Relaxed structures: SrPd5

In SrPd5, every Sr atom was replaced by Ca, Ba or Eu. Each began in the structure of SrPd5, and the atoms and the lattice relaxed within its symmetry.

CaPd5 (F-43m), relaxed in PBEsol (VASP):
{"group": "F-43m", "cell": {"a": 7.381}, "sites": [["Ca", "4a", 0, 0, 0], ["Pd", "4c", 0.25, 0.25, 0.25], ["Pd", "16e", 0.1245, 0.1245, 0.6245]]}

CaPd5 (F-43m), relaxed in r2SCAN (our DFT code):
{"group": "F-43m", "cell": {"a": 7.446}, "sites": [["Ca", "4a", 0, 0, 0], ["Pd", "4c", 0.25, 0.25, 0.25], ["Pd", "16e", 0.1245, 0.1245, 0.6245]]}

BaPd5 (F-43m), unstable to distortion according to a learned potential, relaxed in r2SCAN (our DFT code):
{"group": "F-43m", "cell": {"a": 7.677}, "sites": [["Ba", "4a", 0, 0, 0], ["Pd", "4c", 0.25, 0.25, 0.25], ["Pd", "16e", 0.124, 0.124, 0.624]]}

EuPd5 (F-43m), spin-polarized, relaxed in r2SCAN (our DFT code):
{"group": "F-43m", "cell": {"a": 7.507}, "sites": [["Eu", "4a", 0, 0, 0], ["Pd", "4c", 0.25, 0.25, 0.25], ["Pd", "16e", 0.1245, 0.1245, 0.6245]]}

CaPd5 (F-43m), held on the lattice of SrPd5, relaxed in PBEsol (VASP):
{"group": "F-43m", "cell": {"a": 7.485}, "sites": [["Ca", "4a", 0, 0, 0], ["Pd", "4c", 0.25, 0.25, 0.25], ["Pd", "16e", 0.1245, 0.1245, 0.6245]]}

CaPd5 (F-43m), held on the lattice of SrPd5, relaxed in r2SCAN (our DFT code):
{"group": "F-43m", "cell": {"a": 7.558}, "sites": [["Ca", "4a", 0, 0, 0], ["Pd", "4c", 0.25, 0.25, 0.25], ["Pd", "16e", 0.1245, 0.1245, 0.6245]]}
